Sc2Y3AlN6 (Cmmm)

Sc2Y3AlN6 was modelled from Sc2Ga3AlN6 (Cmmm; itself made from ScN by substitution) by replacing Ga by Y.

Our DFT code relaxed the cell in HSE06, with our DFT code's soft PAW datasets, plane waves to 420 eV, Gaussian smearing of 0.02 eV. A copy was also relaxed with r2SCAN (our DFT code) and the machine-learned potential PET-OMAD-S.

Computing times, on virtual CPUs of a shared AMD EPYC server
Method | k-points | One run
HSE06 (our DFT code) | 7×7×6 | 59 s on 6 CPUs
r2SCAN (our DFT code) | 7×7×6 | 56 s on 1 CPU
SCAN (VASP) | 7×7×6 | not given
DD-PBE0 (VASP) | 4×4×4 | not given
PET-OMAD-S | n/a | under 1 s on 1 CPU
One run is the wall time to compute the 12-atom cell from scratch, at fixed geometry with those k-points, plus any analysis of its bands, orbitals and charges, which differs between methods. One run of DD-PBE0 (VASP) leaves out the run for its permittivity.

A machine-learned potential finds that this structure, once disturbed, distorts and gains at least 23 meV per atom.

data_Sc2Y3AlN6
_symmetry_space_group_name_H-M 'Cmmm'
_symmetry_Int_Tables_number 65
_cell_length_a 4.7
_cell_length_b 13.665
_cell_length_c 4.702
_cell_angle_alpha 90
_cell_angle_beta 90
_cell_angle_gamma 90
loop_
_atom_site_label
_atom_site_fract_x
_atom_site_fract_y
_atom_site_fract_z
N1 0 0.3259 0.5
N2 0 0.1505 0
N3 0 0.5 0
N4 0 0 0.5
Al1 0 0 0
Sc1 0 0.163 0.5
Y1 0 0.5 0.5
Y2 0 0.3339 0

Band gap (eV): HSE06 gives 1.18, r2SCAN gives 0.61
Formation energy (eV/atom): HSE06 gives −1.651, r2SCAN gives −1.769, PET-OMAD-S gives −1.697
Volume per atom (Å³): HSE06 gives 12.58, r2SCAN gives 12.69, PET-OMAD-S gives 12.42
Bulk modulus (GPa): PET-OMAD-S gives 178
Harmonic-mean electron mass (m_e): r2SCAN gives 0.260
Harmonic-mean hole mass (m_e): r2SCAN gives 0.39

In HSE06 the gap is indirect. Local-orbital LDA in the program SIESTA disagrees on the band gap, giving 0.10 eV. LDA in the program VASP disagrees on the band gap, giving 0.11 eV.

At 0 K, PBEsol in our DFT code finds it unstable, with imaginary vibration at the zone centre (down to 273i cm⁻¹).